Relaxed structures: MgLa2IrO6

Films of MgLa2IrO6 with (010) faces were cut to different thicknesses. Each has the bulk's composition, and bare surfaces. The in-plane lattice was held at the bulk's, and all atoms relaxed.

MgLa2IrO6 (P21/c), spin-polarized, relaxed in r2SCAN:
{"group": "P2_1/c", "cell": {"a": 5.547, "b": 5.604, "c": 9.704, "beta": 124.49}, "sites": [["Ir", "2d", 0.5, 0, 0.5], ["La", "4e", 0.2422, 0.5444, 0.2492], ["Mg", "2a", 0, 0, 0], ["O", "4e", 0.1699, 0.7053, 0.958], ["O", "4e", 0.2518, 0.2126, 0.9554], ["O", "4e", 0.3294, 0.5157, 0.7496]]}

MgLa2IrO6 (P21/c), spin-polarized, relaxed in PBEsol:
{"group": "P2_1/c", "cell": {"a": 5.533, "b": 5.62, "c": 9.606, "beta": 125.08}, "sites": [["Ir", "2d", 0.5, 0, 0.5], ["La", "4e", 0.2395, 0.5461, 0.2495], ["Mg", "2a", 0, 0, 0], ["O", "4e", 0.1663, 0.7071, 0.9556], ["O", "4e", 0.2504, 0.2126, 0.955], ["O", "4e", 0.3343, 0.5181, 0.7519]]}

The (010) surface of MgLa2IrO6 (P21/c), 5.6 Å film, spin-polarized, relaxed in r2SCAN:
20
Lattice="5.5495 -0.011 0 -0.0274 7.9959 0 0 0 18.1987" pbc="T T F"
O 1.694 3.879 6.716
O 1.87 0.114 6.835
La 2.557 6.04 7.528
Mg 0.141 0.078 7.816
La 2.642 2.002 7.849
O 5.16 2.006 7.844
Ir 0.031 3.976 7.751
O 0.199 5.984 7.785
O 3.852 4.257 8.637
O 3.927 7.601 8.863
O 1.166 3.609 9.336
O 1.091 0.264 9.561
O 2.988 1.981 10.414
Mg 2.902 4.071 10.382
O 2.372 6.009 10.355
La 5.403 5.994 10.35
Ir 2.792 7.968 10.447
La 5.345 2.037 10.67
O 4.631 4.106 11.364
O 4.455 7.871 11.482

The (010) surface of MgLa2IrO6 (P21/c), 5.6 Å film, spin-polarized, relaxed in PBEsol:
20
Lattice="5.5331 0.0002 0 -0.0115 7.8606 0 0 0 18.1987" pbc="T T F"
O 1.704 3.813 6.743
O 1.89 0.129 6.835
La 2.55 5.929 7.531
O 0.172 5.906 7.699
Mg 0.143 0.089 7.781
Ir 0.049 3.93 7.802
La 2.65 1.98 7.886
O 5.122 1.981 7.915
O 3.848 4.202 8.65
O 3.953 7.414 8.87
O 1.192 3.483 9.328
O 1.088 0.271 9.549
O 2.349 5.911 10.284
La 5.411 5.91 10.313
Ir 2.821 0 10.397
Mg 2.904 4.019 10.417
O 2.945 1.976 10.499
La 5.323 1.999 10.668
O 4.65 4.06 11.364
O 4.464 7.743 11.456

The (010) surface of MgLa2IrO6 (P21/c), 8.4 Å film, spin-polarized, relaxed in r2SCAN:
30
Lattice="5.5495 -0.011 0 -0.0274 7.9959 0 0 0 21.0085" pbc="T T F"
O 1.706 3.847 6.684
O 1.984 0.084 6.823
La 2.673 6.013 7.577
Mg 0.185 0.067 7.73
O 5.194 2.002 7.659
Ir 0.069 3.951 7.678
O 0.295 5.979 7.785
La 2.744 1.936 7.889
O 3.947 4.266 8.83
O 3.931 7.668 8.874
O 1.157 0.309 9.433
O 1.021 3.749 9.38
La 5.494 5.989 10.269
Ir 2.775 -0.005 10.504
O 3.142 2.001 10.494
Mg 2.761 3.992 10.504
O 2.38 5.984 10.514
La 0.028 1.996 10.739
O 4.501 4.236 11.628
O 4.365 7.676 11.575
O 1.591 0.317 12.135
O 1.575 3.719 12.179
La 2.778 6.048 13.119
O 5.227 2.006 13.223
Ir 5.453 4.034 13.33
O 0.328 5.983 13.349
Mg 5.337 7.918 13.278
La 2.849 1.972 13.432
O 3.538 7.901 14.186
O 3.816 4.138 14.324

The (010) surface of MgLa2IrO6 (P21/c), 8.4 Å film, spin-polarized, relaxed in PBEsol:
30
Lattice="5.5331 0.0002 0 -0.0115 7.8606 0 0 0 21.0085" pbc="T T F"
O 1.741 3.744 6.708
O 2.016 0.044 6.822
O 5.162 1.95 7.531
La 2.689 5.869 7.608
Mg 0.201 0.037 7.699
Ir 0.087 3.839 7.691
O 0.324 5.851 7.809
La 2.759 1.87 7.901
O 3.962 4.149 8.842
O 3.965 7.544 8.88
O 1.138 0.313 9.43
O 1.036 3.694 9.388
La 5.483 5.907 10.244
Ir 2.767 0 10.504
O 3.137 1.964 10.543
Mg 2.761 3.93 10.504
O 2.384 5.896 10.466
La 0.039 1.954 10.765
O 4.486 4.167 11.62
O 4.384 7.548 11.578
O 1.556 0.317 12.128
O 1.56 3.711 12.166
La 2.762 5.99 13.108
O 5.197 2.01 13.199
Ir 5.434 4.021 13.317
Mg 5.321 7.824 13.309
La 2.833 1.991 13.4
O 0.359 5.911 13.478
O 3.506 7.816 14.186
O 3.78 4.117 14.3

The (010) surface of MgLa2IrO6 (P21/c), 11.2 Å film, spin-polarized, relaxed in r2SCAN:
40
Lattice="5.5495 -0.011 0 -0.0274 7.9959 0 0 0 23.8183" pbc="T T F"
O 1.667 3.851 6.687
O 1.967 0.083 6.83
La 2.645 6.017 7.566
O 5.171 2.003 7.656
Ir 0.043 3.954 7.69
Mg 0.172 0.071 7.751
O 0.277 5.982 7.798
La 2.726 1.948 7.881
O 3.906 4.283 8.811
O 3.932 7.651 8.898
O 1.153 0.331 9.448
O 0.948 3.754 9.424
La 5.43 5.984 10.287
O 3.151 2.007 10.401
Ir 2.774 0.002 10.509
Mg 2.754 3.985 10.478
O 2.322 5.989 10.526
La 5.511 1.972 10.774
O 4.376 4.32 11.707
O 4.322 7.668 11.689
O 1.615 0.328 12.112
O 1.561 3.675 12.129
La 2.722 5.975 13.044
O 5.11 1.985 13.292
Ir 5.535 3.995 13.309
Mg 5.515 7.978 13.341
O 0.363 6.01 13.417
La 2.669 1.991 13.531
O 3.914 4.324 14.371
O 3.709 7.747 14.394
O 1.171 3.658 14.92
O 1.145 0.29 15.008
La 5.487 5.94 15.937
O 3.066 1.978 16.02
Mg 2.933 4.063 16.068
Ir 2.804 7.947 16.128
O 2.382 6.006 16.162
La 5.433 2.013 16.253
O 4.728 4.075 16.988
O 4.428 7.843 17.131

The (010) surface of MgLa2IrO6 (P21/c), 11.2 Å film, spin-polarized, relaxed in PBEsol:
40
Lattice="5.5331 0.0002 0 -0.0115 7.8606 0 0 0 23.8183" pbc="T T F"
O 1.694 3.761 6.698
O 1.977 0.065 6.815
O 5.129 1.972 7.529
La 2.659 5.893 7.564
Mg 0.174 0.059 7.724
Ir 0.057 3.865 7.697
O 0.314 5.87 7.818
La 2.731 1.896 7.88
O 3.912 4.2 8.816
O 3.944 7.527 8.878
O 1.112 0.359 9.448
O 0.948 3.71 9.428
La 5.406 5.921 10.26
O 3.159 1.97 10.401
Ir 2.756 0.02 10.5
Mg 2.75 3.928 10.475
O 2.315 5.914 10.506
La 5.509 1.971 10.815
O 4.354 4.281 11.711
O 4.327 7.562 11.69
O 1.593 0.351 12.107
O 1.566 3.632 12.129
La 2.736 5.901 13.003
O 5.087 1.984 13.313
Ir 5.516 3.951 13.318
Mg 5.51 7.858 13.343
O 0.387 5.901 13.417
La 2.645 1.99 13.558
O 3.873 4.289 14.371
O 3.709 7.641 14.39
O 1.184 3.596 14.941
O 1.152 0.27 15.002
La 5.492 5.826 15.939
O 3.087 1.939 16.001
Mg 2.935 3.989 16.094
Ir 2.818 7.796 16.121
La 5.431 1.963 16.254
O 2.357 5.902 16.289
O 4.737 3.996 17.003
O 4.455 7.692 17.121
